Relaxed structures: La4HfAs5

Films of La4HfAs5 with (100) faces were cut to different thicknesses. Each has the bulk's composition, and bare surfaces. Indices refer to the conventional cell of the ordered crystal (I4). On the cubic axes of the simpler crystal in which La and Hf aren't told apart, (100) is of the type {310}. The in-plane lattice was held at the bulk's, and all atoms relaxed.

La4HfAs5 (I4), relaxed in PBEsol:
{"group": "I4", "cell": {"a": 9.379, "c": 5.973}, "sites": [["As", "2a", 0, 0, 0.0029], ["As", "8c", 0.0947, 0.2795, 0.4992], ["Hf", "2a", 0, 0, 0.495], ["La", "8c", 0.0947, 0.3004, 0.9994]]}

The (100) surface of La4HfAs5 (I4), 4.7 Å film, relaxed in PBEsol:
10
Lattice="9.3789 0 0 0 5.9729 0 0 0 17.1355" pbc="T T F"
As 8.835 3.004 6.442
La 8.851 5.956 6.557
As 2.087 5.957 8.028
La 1.915 2.959 8.09
As 4.689 3.226 8.568
Hf 4.689 5.772 8.568
La 7.464 2.959 9.045
As 7.292 5.957 9.108
La 0.528 5.956 10.578
As 0.543 3.004 10.693

The (100) surface of La4HfAs5 (I4), 4.7 Å film, relaxed in r2SCAN:
10
Lattice="9.4969 0 0 0 6.0908 0 0 0 17.1355" pbc="T T F"
As 9.127 3.066 6.344
La 9.13 6.073 6.484
As 2.117 6.084 8.201
La 1.939 3.02 8.252
As 4.748 3.311 8.568
Hf 4.748 5.836 8.568
La 7.558 3.02 8.883
As 7.38 6.084 8.935
La 0.367 6.073 10.651
As 0.37 3.066 10.792

The (100) surface of La4HfAs5 (I4), 9.4 Å film, relaxed in PBEsol:
20
Lattice="9.3789 0 0 0 5.9729 0 0 0 21.8249" pbc="T T F"
As 8.657 2.999 6.589
La 8.724 0 6.709
La 1.997 2.966 7.65
As 2.213 5.962 7.6
As 4.674 3.151 8.641
Hf 4.552 5.82 8.942
As 7.254 0.007 9.316
La 7.475 2.996 9.367
As 0.942 2.953 10.443
La 0.878 5.95 10.373
As 3.748 5.939 11.382
La 3.812 2.963 11.451
La 6.593 0.01 12.458
As 6.814 2.993 12.509
Hf 0.137 2.834 12.883
As 0.015 0.164 13.183
As 2.476 2.976 14.225
La 2.692 5.953 14.175
La 5.344 2.986 15.116
As 5.412 0.013 15.236

The (100) surface of La4HfAs5 (I4), 14.1 Å film, relaxed in PBEsol:
30
Lattice="9.3789 0 0 0 5.9729 0 0 0 26.5144" pbc="T T F"
As 8.683 2.996 6.543
La 8.742 5.971 6.64
As 2.167 5.964 7.658
La 1.94 2.972 7.791
As 4.675 3.159 8.616
Hf 4.538 5.815 8.909
As 7.276 0.008 9.229
La 7.49 2.993 9.321
La 0.845 5.965 10.454
As 0.873 2.976 10.621
As 3.73 5.948 11.342
La 3.774 2.966 11.46
As 6.78 2.98 12.303
La 6.6 5.965 12.28
As 0 0.004 13.257
Hf 0 2.975 13.257
As 2.599 2.98 14.211
La 2.779 5.965 14.234
La 5.605 2.966 15.054
As 5.649 5.948 15.172
As 8.506 2.976 15.894
La 8.534 5.965 16.06
La 1.889 2.993 17.193
As 2.102 0.008 17.285
Hf 4.841 5.815 17.606
As 4.704 3.159 17.898
La 7.439 2.972 18.724
As 7.211 5.964 18.857
La 0.637 5.971 19.874
As 0.696 2.996 19.972

The (100) surface of La4HfAs5 (I4), 14.1 Å film, relaxed in r2SCAN:
30
Lattice="9.4969 0 0 0 6.0908 0 0 0 26.5144" pbc="T T F"
As 8.812 3.058 6.451
La 8.878 6.089 6.57
As 2.217 6.088 7.599
La 1.969 3.034 7.72
As 4.73 3.267 8.567
Hf 4.591 5.872 8.866
As 7.351 0.015 9.168
La 7.58 3.058 9.256
La 0.867 6.085 10.428
As 0.879 3.035 10.594
As 3.791 6.061 11.31
La 3.821 3.02 11.44
As 6.876 3.035 12.298
La 6.69 6.079 12.272
Hf 0 3.059 13.257
As 0 6.072 13.257
As 2.621 3.035 14.216
La 2.807 6.079 14.243
La 5.676 3.02 15.075
As 5.706 6.061 15.204
As 8.618 3.035 15.921
La 8.63 6.085 16.086
As 2.146 0.015 17.346
La 1.917 3.058 17.259
Hf 4.906 5.872 17.649
As 4.767 3.267 17.948
La 7.528 3.034 18.794
As 7.28 6.088 18.915
La 0.619 6.089 19.945
As 0.685 3.058 20.064

The (100) surface of La4HfAs5 (I4), 18.8 Å film, relaxed in PBEsol:
40
Lattice="9.3789 0 0 0 5.9729 0 0 0 31.2038" pbc="T T F"
As 8.66 2.994 6.563
La 8.718 5.971 6.664
As 2.154 5.965 7.654
La 1.928 2.973 7.784
As 4.685 3.168 8.555
Hf 4.549 5.811 8.87
As 7.272 0.011 9.273
La 7.482 2.995 9.35
La 0.841 5.965 10.456
As 0.873 2.978 10.616
As 3.753 5.945 11.298
La 3.796 2.961 11.417
As 6.764 2.974 12.332
La 6.583 5.965 12.373
Hf 9.369 3.005 13.258
As 0.008 5.947 13.262
As 2.619 2.984 14.123
La 2.814 5.966 14.202
La 5.582 2.98 15.117
As 5.593 5.968 15.319
As 8.476 2.981 15.884
La 8.487 5.967 16.087
La 1.875 2.979 17.001
As 2.07 5.97 17.081
Hf 4.699 0.019 17.946
As 4.681 2.961 17.942
La 7.485 2.979 18.831
As 7.305 5.961 18.872
La 0.893 5.948 19.787
As 0.937 2.958 19.906
As 3.817 5.965 20.587
La 3.848 2.979 20.748
La 6.587 0.009 21.854
As 6.796 2.998 21.931
Hf 0.14 2.824 22.333
As 0.004 0.182 22.648
La 2.761 5.96 23.42
As 2.535 2.978 23.55
La 5.35 2.984 24.54
As 5.409 0.008 24.641

The (100) surface of La4HfAs5 (I4), 18.8 Å film, relaxed in r2SCAN:
40
Lattice="9.4969 0 0 0 6.0908 0 0 0 31.2038" pbc="T T F"
As 8.797 3.058 6.437
La 8.861 0 6.558
As 2.208 -0.001 7.569
La 1.962 3.036 7.685
As 4.741 3.279 8.486
Hf 4.605 5.868 8.805
As 7.351 0.019 9.173
La 7.576 3.059 9.252
La 0.863 6.085 10.402
As 0.879 3.037 10.559
As 3.813 6.058 11.243
La 3.844 3.016 11.375
As 6.861 3.032 12.295
La 6.673 6.083 12.335
Hf 9.484 3.074 13.229
As 0.006 6.056 13.232
As 2.641 3.039 14.104
La 2.846 6.079 14.19
La 5.659 3.036 15.115
As 5.655 6.083 15.323
As 8.59 3.038 15.881
La 8.586 6.081 16.089
La 1.903 3.034 17.013
As 2.107 6.084 17.1
Hf 4.761 0.028 17.975
As 4.742 3.01 17.972
La 7.573 3.038 18.869
As 7.384 6.078 18.909
La 0.905 6.061 19.829
As 0.936 3.013 19.961
As 3.87 6.082 20.645
La 3.885 3.039 20.802
La 6.669 0.013 21.952
As 6.894 3.064 22.03
Hf 0.143 2.823 22.399
As 0.007 0.233 22.717
La 2.787 6.081 23.519
As 2.54 3.045 23.635
La 5.385 3.045 24.646
As 5.449 0.013 24.767
